Relaxed structures: C2HgN2Se2

In C2HgN2Se2, every Hg atom was replaced by Mg, Cu, Zn or Cd. Each began in the structure of C2HgN2Se2, and the atoms and the lattice relaxed within its symmetry.

C2HgN2Se2 (P21/c), relaxed in r2SCAN+D3(BJ) (our DFT code):
{"group": "P2_1/c", "cell": {"a": 6.115, "b": 4.223, "c": 11.526, "beta": 91.97}, "sites": [["C", "4e", 0.4501, 0.7184, 0.1261], ["Hg", "2a", 0, 0, 0], ["N", "4e", 0.3637, 0.2461, 0.8861], ["Se", "4e", 0.1636, 0.6486, 0.1548]]}

C2HgN2Se2 (P21/c), relaxed in optB88-vdW (VASP):
{"group": "P2_1/c", "cell": {"a": 6.149, "b": 4.237, "c": 11.581, "beta": 92.1}, "sites": [["C", "4e", 0.4505, 0.71, 0.1291], ["Hg", "2a", 0, 0, 0], ["N", "4e", 0.3626, 0.2453, 0.3824], ["Se", "4e", 0.1616, 0.6399, 0.1573]]}

C2HgN2Se2 (P21/c), relaxed in vdW-DF3-opt2 (Quantum ESPRESSO):
{"group": "P2_1/c", "cell": {"a": 6.095, "b": 4.242, "c": 11.507, "beta": 92.4}, "sites": [["C", "4e", 0.4507, 0.7073, 0.13], ["Hg", "2a", 0, 0, 0], ["N", "4e", 0.3596, 0.2404, 0.3802], ["Se", "4e", 0.1596, 0.6402, 0.1566]]}

C2HgN2Se2 (P21/c), relaxed in HSE06+D3(BJ) (our DFT code):
{"group": "P2_1/c", "cell": {"a": 6.096, "b": 4.198, "c": 11.512, "beta": 92.22}, "sites": [["C", "4e", 0.449, 0.7158, 0.1267], ["Hg", "2a", 0, 0, 0], ["N", "4e", 0.3654, 0.2485, 0.8854], ["Se", "4e", 0.1612, 0.6474, 0.155]]}

C2MgN2Se2 (P21/c), unstable to distortion according to a learned potential, relaxed in rVV10 (our DFT code):
{"group": "P2_1/c", "cell": {"a": 5.568, "b": 3.939, "c": 12.595, "beta": 92.64}, "sites": [["C", "4e", 0.4943, 0.2455, 0.8906], ["Mg", "2a", 0, 0, 0], ["N", "4e", 0.3162, 0.6417, 0.5803], ["Se", "4e", 0.1939, 0.1213, 0.346]]}

C2MgN2Se2 (P21/c), unstable to distortion according to a learned potential, relaxed in HSE06+D3(BJ) (our DFT code):
{"group": "P2_1/c", "cell": {"a": 5.46, "b": 3.82, "c": 12.561, "beta": 91.38}, "sites": [["C", "4e", 0.4943, 0.2444, 0.3915], ["Mg", "2a", 0, 0, 0], ["N", "4e", 0.3179, 0.6423, 0.5811], ["Se", "4e", 0.1946, 0.101, 0.3496]]}

C2CuN2Se2 (C2/m), spin-polarized, unstable to distortion according to a learned potential, relaxed in rVV10 (our DFT code):
{"group": "C2/m", "cell": {"a": 12.196, "b": 3.611, "c": 5.816, "beta": 95.43}, "sites": [["C", "4i", 0.1301, 0.5, 0.4377], ["Cu", "2a", 0, 0, 0], ["N", "4i", 0.1315, 0.5, 0.6393], ["Se", "4i", 0.1351, 0.5, 0.1183]]}

C2CuN2Se2 (C2/m), spin-polarized, unstable to distortion according to a learned potential, relaxed in HSE06+D3(BJ) (our DFT code):
{"group": "C2/m", "cell": {"a": 12.089, "b": 3.561, "c": 5.752, "beta": 96.09}, "sites": [["C", "4i", 0.1276, 0.5, 0.438], ["Cu", "2a", 0, 0, 0], ["N", "4i", 0.1285, 0.5, 0.6389], ["Se", "4i", 0.1343, 0.5, 0.1215]]}

C2ZnN2Se2 (P21/c), unstable to distortion according to a learned potential, relaxed in rVV10 (our DFT code):
{"group": "P2_1/c", "cell": {"a": 5.674, "b": 3.949, "c": 12.177, "beta": 92.76}, "sites": [["C", "4e", 0.4847, 0.2178, 0.8876], ["N", "4e", 0.3237, 0.6154, 0.5928], ["Se", "4e", 0.1805, 0.1535, 0.3537], ["Zn", "2a", 0, 0, 0]]}

C2ZnN2Se2 (P21/c), unstable to distortion according to a learned potential, relaxed in HSE06+D3(BJ) (our DFT code):
{"group": "P2_1/c", "cell": {"a": 5.533, "b": 3.87, "c": 12.311, "beta": 92.33}, "sites": [["C", "4e", 0.4935, 0.2189, 0.8905], ["N", "4e", 0.3156, 0.6138, 0.586], ["Se", "4e", 0.1906, 0.1482, 0.3536], ["Zn", "2a", 0, 0, 0]]}

C2CdN2Se2 (P21/c), unstable to distortion according to a learned potential, relaxed in rVV10 (our DFT code):
{"group": "P2_1/c", "cell": {"a": 5.902, "b": 3.992, "c": 12.191, "beta": 91.9}, "sites": [["C", "4e", 0.4645, 0.2289, 0.3837], ["Cd", "2a", 0, 0, 0], ["N", "4e", 0.3516, 0.673, 0.596], ["Se", "4e", 0.1729, 0.1023, 0.3466]]}

C2CdN2Se2 (P21/c), unstable to distortion according to a learned potential, relaxed in optB88-vdW (VASP):
{"group": "P2_1/c", "cell": {"a": 5.866, "b": 3.963, "c": 12.309, "beta": 91.46}, "sites": [["C", "4e", 0.4659, 0.228, 0.3848], ["Cd", "2a", 0, 0, 0], ["N", "4e", 0.3503, 0.6706, 0.5949], ["Se", "4e", 0.1745, 0.0999, 0.3479]]}

C2CdN2Se2 (P21/c), unstable to distortion according to a learned potential, relaxed in vdW-DF3-opt2 (Quantum ESPRESSO):
{"group": "P2_1/c", "cell": {"a": 5.832, "b": 3.937, "c": 12.257, "beta": 91.48}, "sites": [["C", "4e", 0.4651, 0.2278, 0.385], ["Cd", "2a", 0, 0, 0], ["N", "4e", 0.3498, 0.6676, 0.5948], ["Se", "4e", 0.1737, 0.0973, 0.348]]}

C2CdN2Se2 (P21/c), unstable to distortion according to a learned potential, relaxed in HSE06+D3(BJ) (our DFT code):
{"group": "P2_1/c", "cell": {"a": 5.773, "b": 3.907, "c": 12.25, "beta": 91.43}, "sites": [["C", "4e", 0.468, 0.2267, 0.386], ["Cd", "2a", 0, 0, 0], ["N", "4e", 0.3483, 0.6717, 0.5926], ["Se", "4e", 0.1762, 0.0978, 0.3489]]}

C2CuN2Se2 (P21/c), held on the lattice of C2HgN2Se2, spin-polarized, relaxed in r2SCAN+D3(BJ) (our DFT code):
{"group": "P2_1/c", "cell": {"a": 6.116, "b": 4.223, "c": 11.521, "beta": 91.97}, "sites": [["C", "4e", 0.4468, 0.7222, 0.1114], ["Cu", "2a", 0, 0, 0], ["N", "4e", 0.3684, 0.2157, 0.8944], ["Se", "4e", 0.1578, 0.6271, 0.126]]}

C2CuN2Se2 (P21/c), held on the lattice of C2HgN2Se2, spin-polarized, relaxed in rVV10 (our DFT code):
{"group": "P2_1/c", "cell": {"a": 6.158, "b": 4.269, "c": 11.474, "beta": 91.7}, "sites": [["C", "4e", 0.4375, 0.6993, 0.1194], ["Cu", "2a", 0, 0, 0], ["N", "4e", 0.375, 0.2467, 0.3838], ["Se", "4e", 0.1421, 0.6195, 0.1295]]}

C2CuN2Se2 (P21/c), held on the lattice of C2HgN2Se2, spin-polarized, relaxed in HSE06+D3(BJ) (our DFT code):
{"group": "P2_1/c", "cell": {"a": 6.099, "b": 4.199, "c": 11.505, "beta": 92.19}, "sites": [["C", "4e", 0.4269, 0.6767, 0.1185], ["Cu", "2a", 0, 0, 0], ["N", "4e", 0.3881, 0.2361, 0.3835], ["Se", "4e", 0.1336, 0.5935, 0.127]]}
